Relaxed structures: YVO3

The amount of Ba in YVO3 was varied, by putting it in place of one Y atom in cells of 40 and 20 atoms. In each cell the atoms and the lattice relaxed.

YVO3 (Pnma), spin-polarized, relaxed in HISS:
{"group": "Pnma", "cell": {"a": 5.638, "b": 7.511, "c": 5.262}, "sites": [["O", "4c", 0.0431, 0.75, 0.1123], ["O", "8d", 0.1897, 0.5566, 0.6962], ["V", "4a", 0, 0, 0], ["Y", "4c", 0.0695, 0.25, 0.4813]]}

Ba substituting for Y in YVO3 (Pnma), 12.5% Ba, spin-polarized, relaxed in r2SCAN:
40
Lattice="-5.6716 0 -5.4078 5.5242 0 -5.2521 0.0737 -7.6125 5.33" pbc="T T T"
Y -0.501 -1.927 -7.878
O 1.02 -3.388 -6.943
O 1.052 -0.462 -6.887
O -1.77 -3.297 -6.43
O 3.828 -0.509 -6.352
O -1.729 -0.368 -6.438
O -0.319 -5.709 -5.921
Y 2.381 -1.956 -5.364
Y -3.217 -1.85 -5.442
V -0.091 -3.787 -5.348
V -0.063 -0.003 -5.291
O 0.152 -1.884 -4.744
O 1.726 -4.124 -4.361
O -1.33 -7.343 -3.895
O -1.33 -4.076 -3.895
O -2.658 -1.883 -3.271
O 2.94 -1.923 -3.193
Ba 0.192 -5.709 -2.712
V -2.836 -3.793 -2.734
V -2.834 -0.017 -2.696
V 2.762 -0.013 -2.656
V 2.764 -3.789 -2.618
Y -0.427 -1.88 -2.548
O -3.022 -5.709 -2.129
O 2.716 -5.709 -2.06
O 1.126 -3.344 -1.557
O 1.093 -0.419 -1.613
O -1.655 -3.438 -1.108
O -0.166 -5.709 -0.219
V 0.011 -3.803 0.039
V -0.017 -0.02 -0.018
Y -2.475 -5.709 0.051
Y 3.122 -5.709 0.091
O 0.225 -1.922 0.586
O -3.798 -7.295 0.892
O 1.69 -7.196 1.084
O 1.69 -4.222 1.084
O -1.066 -7.277 1.682
O -1.066 -4.142 1.682
Y 0.404 -5.709 2.532

Ba substituting for Y in YVO3 (Pnma), 12.5% Ba, spin-polarized, relaxed in PBEsol:
40
Lattice="-5.5732 0 -5.3071 5.5165 0 -5.2467 0.0284 -7.5772 5.2769" pbc="T T T"
V 2.724 -0.012 -7.884
Y -0.418 -1.92 -7.811
O 1.072 -3.382 -6.89
O 1.101 -0.478 -6.823
O -1.655 -0.375 -6.357
O -1.691 -3.305 -6.349
O 3.854 -0.483 -6.319
O -0.255 -5.683 -5.861
Y -3.154 -1.84 -5.378
V -0.039 -3.782 -5.288
Y 2.391 -1.948 -5.348
V -0.023 -0.021 -5.236
O 0.199 -1.889 -4.692
O 1.72 -4.105 -4.325
O -1.279 -7.31 -3.848
O -1.279 -4.056 -3.848
O -2.61 -1.881 -3.202
O 2.935 -1.907 -3.172
V -2.787 -3.776 -2.69
V 2.757 -0.012 -2.66
Ba 0.199 -5.683 -2.644
V 2.752 -3.777 -2.608
Y -0.39 -1.869 -2.534
O -2.968 -5.683 -2.082
O 2.726 -5.683 -2.117
O 1.1 -0.406 -1.613
O 1.13 -3.311 -1.546
O -1.627 -3.414 -1.08
O -0.181 -5.683 -0.199
V 0.005 -3.767 0.041
V -0.011 -0.007 -0.011
Y -2.436 -5.683 0.098
Y 3.111 -5.683 0.063
O 0.228 -1.899 0.585
O -3.797 -7.261 0.922
O 1.664 -7.156 1.052
O 1.664 -4.21 1.052
O -1.075 -7.255 1.661
O -1.075 -4.111 1.661
Y 0.365 -5.683 2.496

Ba substituting for Y in YVO3 (Pnma), 25% Ba, spin-polarized, relaxed in r2SCAN:
20
Lattice="0.0959 0 5.3951 5.5145 0 0.1007 0 7.7489 0" pbc="T T T"
Y 3.025 1.937 0.073
V 0.005 3.911 0.052
V 0.005 7.712 0.052
O 0.249 5.812 0.597
O 1.722 0.317 0.984
O 1.722 3.558 0.984
O 4.329 0.14 1.588
O 4.329 3.734 1.588
O 2.897 5.812 2.243
Ba 0.205 1.937 2.679
V 2.798 3.91 2.722
V 2.798 7.714 2.722
Y 5.223 5.812 2.918
O 2.832 1.937 3.254
O 1.201 4.326 3.832
O 1.201 7.297 3.832
O 4.01 4.335 4.336
O 4.01 7.288 4.336
O 5.371 1.937 5.266
Y 2.563 5.812 5.402

Ba substituting for Y in YVO3 (Pnma), 25% Ba, spin-polarized, relaxed in PBEsol:
20
Lattice="0.0412 0 5.3345 5.4998 0 0.0439 0 7.6621 0" pbc="T T T"
V 0.001 3.863 0.034
V 0.001 7.63 0.034
Y 3.037 1.916 0.08
O 0.25 5.747 0.577
O 1.713 0.312 0.984
O 1.713 3.52 0.984
O 4.289 0.142 1.529
O 4.289 3.689 1.529
O 2.881 5.747 2.185
Ba 0.19 1.916 2.652
V 2.766 3.863 2.659
V 2.766 7.63 2.659
Y 5.166 5.747 2.805
O 2.793 1.916 3.215
O 1.162 4.278 3.767
O 1.162 7.215 3.767
O 3.942 4.275 4.24
O 3.942 7.218 4.24
O 5.317 1.916 5.174
Y 2.486 5.747 5.293
